Crystal record: Ba3Ru2CrO9 (P63/mmc)

The starting structure is that of Ba3Ru2CuO9 (Cmcm), with Cu replaced by Cr.

VASP relaxed the atoms and the lattice in PBE+U, with PBE PAW potentials (O, Cr_pv, Ru_pv, Ba_sv_GW), a 520 eV cutoff, Gaussian smearing of 0.05 eV, U = 3.7 eV on Cr d and 5×5×2 k-points along the computed cell's own vectors. r2SCAN was run once at that geometry, with no U, from the same starting spins. Its potential for Cr has the 3p shell in the core. The spins are collinear and spin–orbit coupling is left out, so no moment has an orbital part. An atom's moment is the part within a sphere round it, so the atoms' moments needn't add up to the cell's. In a test, such moments on V to Ni lay typically 0.2 to 0.4 μB from measured ordered moments. In a test, a search of spin orders like the one below ended with antiparallel spins for three in four known antiferromagnets, and with parallel ones for seven in eight ferromagnets.

Computing times, on virtual CPUs of a shared Intel Xeon server
Method | k-points | Work | Runs | Total CPU time
PBE+U (VASP) | 5×5×2 | 1 cell of 30 atoms, relaxed | 9 | 11 h
r2SCAN (VASP) | 5×5×2 | 1 cell of 30 atoms, fixed geometry | 1 | 1.7 h
A total includes any relaxation, mostly from another method's geometry, and further runs for band edges, spin states, other properties or references, whose cells and meshes can differ.

In a metal, r2SCAN tends to overstate moments. The PBE+U formation energy is against the pure elements, each relaxed by the same method but with no U on Cr. It includes the fitted corrections of Wang et al. (2021) that the Materials Project uses: −0.687 eV for each O and −1.999 eV for each Cr. In a test on known compounds, such values lay typically 0.05 eV per atom from measured enthalpies, and over 0.18 in one case of ten. It doesn't show whether the crystal is stable against other compounds.

The crystal is hexagonal (P63/mmc). Its 30-atom cell in fractional coordinates:
a, b, c = 5.757, 5.757, 14.123 Å; α, β, γ = 90°, 90°, 120°
O 0.8324 0.6647 0.9187
O 0.6647 0.8324 0.0813
O 0.1676 0.3353 0.4187
O 0.3353 0.1676 0.5813
O 0.1676 0.3353 0.0813
O 0.3353 0.1676 0.9187
O 0.8324 0.6647 0.5813
O 0.6647 0.8324 0.4187
O 0.1676 0.8324 0.0813
O 0.8324 0.1676 0.9187
O 0.8324 0.1676 0.5813
O 0.1676 0.8324 0.4187
O 0.4885 0.5115 0.25
O 0.5115 0.4885 0.75
O 0.4885 0.977 0.25
O 0.977 0.4885 0.75
O 0.5115 0.023 0.75
O 0.023 0.5115 0.25
Cr 0 0 0
Cr 0 0 0.5
Ru 0.6667 0.3333 0.8409
Ru 0.3333 0.6667 0.1591
Ru 0.3333 0.6667 0.3409
Ru 0.6667 0.3333 0.6591
Ba 0.6667 0.3333 0.0866
Ba 0.3333 0.6667 0.9134
Ba 0.3333 0.6667 0.5866
Ba 0.6667 0.3333 0.4134
Ba 0 0 0.75
Ba 0 0 0.25

Spin moments in μB, in the same order of atoms:
PBE+U: −0.12 −0.12 0.12 0.12 −0.12 −0.12 0.12 0.12 −0.12 −0.12 0.12 0.12 0.00 0.00 0.00 0.00 0.00 0.00 2.80 −2.80 −1.17 −1.17 1.17 1.17 0.00 0.00 0.00 0.00 0.00 0.00
r2SCAN: −0.13 −0.13 0.13 0.13 −0.13 −0.13 0.13 0.13 −0.13 −0.13 0.13 0.13 0.00 0.00 0.00 0.00 0.00 0.00 2.64 −2.64 −1.42 −1.42 1.42 1.42 0.00 0.00 0.00 0.00 0.00 0.00

Net spin moment of the 30-atom cell: PBE+U gives 0.00 μB, r2SCAN gives 0.00 μB
Formation energy: PBE+U gives −2.399 eV/atom
Volume: PBE+U gives 13.51 Å³ per atom

In PBE+U the state given has antiparallel spins that cancel, and no gap or one of under 0.1 eV. Its spins started with sizes of 4 μB on Cr and 2 μB on Ru. The crystal was first relaxed from a start with parallel spins, and two other patterns of signs were then tried at that geometry. The lower lay 63 meV per atom of Cr or Ru below the first state, so it was relaxed in its turn and is the one given. The first had parallel spins, with a net moment of 11.97 μB for this cell. An order that wasn't tried may lie lower. The relaxation kept the symmetry of the atoms and their starting spins. Any distortions of under 0.02 Å were then averaged out. The crystal started in the space group Cmcm and ended in P63/mmc. That change may belong to this one state at 0 K, and need not be seen in a sample.